Relaxed structures: CoSb3

A uniaxial stress strained CoSb3 along [111]. Positive strain is tensile. The atoms and the rest of the lattice relaxed, so that the only stress is the imposed one.

CoSb3 (Im-3), +0.5% uniaxial strain along [111], relaxed in r2SCAN (VASP):
{"group": "R-3", "cell": {"a": 12.785, "c": 7.878}, "sites": [["Co", "3b", 0, 0, 0.5], ["Co", "9d", 0, 0.5, 0.5], ["Sb", "18f", 0.0054, 0.8358, 0.3285], ["Sb", "18f", 0.0578, 0.4496, 0.7829]]}

CoSb3 (Im-3), +0.5% uniaxial strain along [111], relaxed in PBE (VASP):
{"group": "R-3", "cell": {"a": 12.868, "c": 7.93}, "sites": [["Co", "3b", 0, 0, 0.5], ["Co", "9d", 0, 0.5, 0.5], ["Sb", "18f", 0.0049, 0.8358, 0.3287], ["Sb", "18f", 0.0578, 0.4493, 0.7822]]}

CoSb3 (Im-3), +1% uniaxial strain along [111], relaxed in r2SCAN (VASP):
{"group": "R-3", "cell": {"a": 12.77, "c": 7.917}, "sites": [["Co", "3b", 0, 0, 0.5], ["Co", "9d", 0, 0.5, 0.5], ["Sb", "18f", 0.0055, 0.8359, 0.3286], ["Sb", "18f", 0.0577, 0.4497, 0.7826]]}

CoSb3 (Im-3), +1% uniaxial strain along [111], relaxed in PBE (VASP):
{"group": "R-3", "cell": {"a": 12.853, "c": 7.969}, "sites": [["Co", "3b", 0, 0, 0.5], ["Co", "9d", 0, 0.5, 0.5], ["Sb", "18f", 0.005, 0.8358, 0.3288], ["Sb", "18f", 0.0577, 0.4494, 0.7818]]}

CoSb3 (Im-3), +1.5% uniaxial strain along [111], relaxed in r2SCAN (VASP):
{"group": "R-3", "cell": {"a": 12.755, "c": 7.956}, "sites": [["Co", "3b", 0, 0, 0.5], ["Co", "9d", 0, 0.5, 0.5], ["Sb", "18f", 0.0056, 0.8359, 0.3287], ["Sb", "18f", 0.0577, 0.4498, 0.7824]]}

CoSb3 (Im-3), +1.5% uniaxial strain along [111], relaxed in PBE (VASP):
{"group": "R-3", "cell": {"a": 12.837, "c": 8.009}, "sites": [["Co", "3b", 0, 0, 0.5], ["Co", "9d", 0, 0.5, 0.5], ["Sb", "18f", 0.0051, 0.8359, 0.3289], ["Sb", "18f", 0.0577, 0.4495, 0.7815]]}

CoSb3 (Im-3), +1.5% uniaxial strain along [111], other dimensions held, relaxed in r2SCAN (VASP):
{"group": "R-3", "cell": {"a": 12.801, "c": 7.956}, "sites": [["Co", "3b", 0, 0, 0.5], ["Co", "9d", 0, 0.5, 0.5], ["Sb", "18f", 0.0056, 0.8359, 0.3287], ["Sb", "18f", 0.0577, 0.4497, 0.7826]]}

CoSb3 (Im-3), +1.5% uniaxial strain along [111], other dimensions held, relaxed in PBE (VASP):
{"group": "R-3", "cell": {"a": 12.885, "c": 8.009}, "sites": [["Co", "3b", 0, 0, 0.5], ["Co", "9d", 0, 0.5, 0.5], ["Sb", "18f", 0.0051, 0.8358, 0.3288], ["Sb", "18f", 0.0577, 0.4494, 0.7818]]}
